Relaxed structures: BeMgO2

In BeMgO2, every Mg atom was replaced by Ca, Mn or Zn. Each began in the structure of BeMgO2, and the atoms and the lattice relaxed within its symmetry.

BeMgO2 (I-42d), relaxed in PBEsol (VASP):
{"group": "I-42d", "cell": {"a": 4.309, "c": 7.814}, "sites": [["Be", "4b", 0, 0, 0.5], ["Mg", "4a", 0, 0, 0], ["O", "8d", 0.1919, 0.75, 0.625]]}

BeMgO2 (I-42d), relaxed in LDA (ABINIT):
{"group": "I-42d", "cell": {"a": 4.265, "c": 7.686}, "sites": [["Be", "4b", 0, 0, 0.5], ["Mg", "4a", 0, 0, 0], ["O", "8d", 0.1913, 0.75, 0.625]]}

BeMgO2 (I-42d), relaxed in BEEF-vdW (VASP):
{"group": "I-42d", "cell": {"a": 4.33, "c": 7.984}, "sites": [["Be", "4b", 0, 0, 0.5], ["Mg", "4a", 0, 0, 0], ["O", "8d", 0.1934, 0.75, 0.625]]}

BeMnO2 (I-42d), spin-polarized, not the ground state, relaxed in PBEsol (VASP):
{"group": "I-42d", "cell": {"a": 4.395, "c": 7.871}, "sites": [["Be", "4b", 0, 0, 0.5], ["Mn", "4a", 0, 0, 0], ["O", "8d", 0.1773, 0.75, 0.625]]}

BeZnO2 (I-42d), relaxed in PBEsol (VASP):
{"group": "I-42d", "cell": {"a": 4.257, "c": 7.948}, "sites": [["Be", "4b", 0, 0, 0.5], ["O", "8d", 0.1876, 0.75, 0.625], ["Zn", "4a", 0, 0, 0]]}

BeZnO2 (I-42d), relaxed in LDA (ABINIT):
{"group": "I-42d", "cell": {"a": 4.195, "c": 7.84}, "sites": [["Be", "4b", 0, 0, 0.5], ["O", "8d", 0.1888, 0.75, 0.625], ["Zn", "4a", 0, 0, 0]]}

BeZnO2 (I-42d), relaxed in BEEF-vdW (VASP):
{"group": "I-42d", "cell": {"a": 4.322, "c": 8.066}, "sites": [["Be", "4b", 0, 0, 0.5], ["O", "8d", 0.1856, 0.75, 0.625], ["Zn", "4a", 0, 0, 0]]}

BeZnO2 (I-42d), relaxed in HSE06 (VASP):
{"group": "I-42d", "cell": {"a": 4.267, "c": 7.939}, "sites": [["Be", "4b", 0, 0, 0.5], ["O", "8d", 0.1869, 0.75, 0.625], ["Zn", "4a", 0, 0, 0]]}

BeMnO2 (I-42d), held on the lattice of BeMgO2, spin-polarized, relaxed in PBEsol (VASP):
{"group": "I-42d", "cell": {"a": 4.309, "c": 7.814}, "sites": [["Be", "4b", 0, 0, 0.5], ["Mn", "4a", 0, 0, 0], ["O", "8d", 0.1758, 0.75, 0.625]]}

BeMnO2 (I-42d), held on the lattice of BeMgO2, spin-polarized, relaxed in r2SCAN (VASP):
{"group": "I-42d", "cell": {"a": 4.292, "c": 7.849}, "sites": [["Be", "4b", 0, 0, 0.5], ["Mn", "4a", 0, 0, 0], ["O", "8d", 0.1731, 0.75, 0.625]]}

BeMnO2 (I-42d), held on the lattice of BeMgO2, spin-polarized, relaxed in HSE06 (VASP):
{"group": "I-42d", "cell": {"a": 4.289, "c": 7.831}, "sites": [["Be", "4b", 0, 0, 0.5], ["Mn", "4a", 0, 0, 0], ["O", "8d", 0.1722, 0.75, 0.625]]}
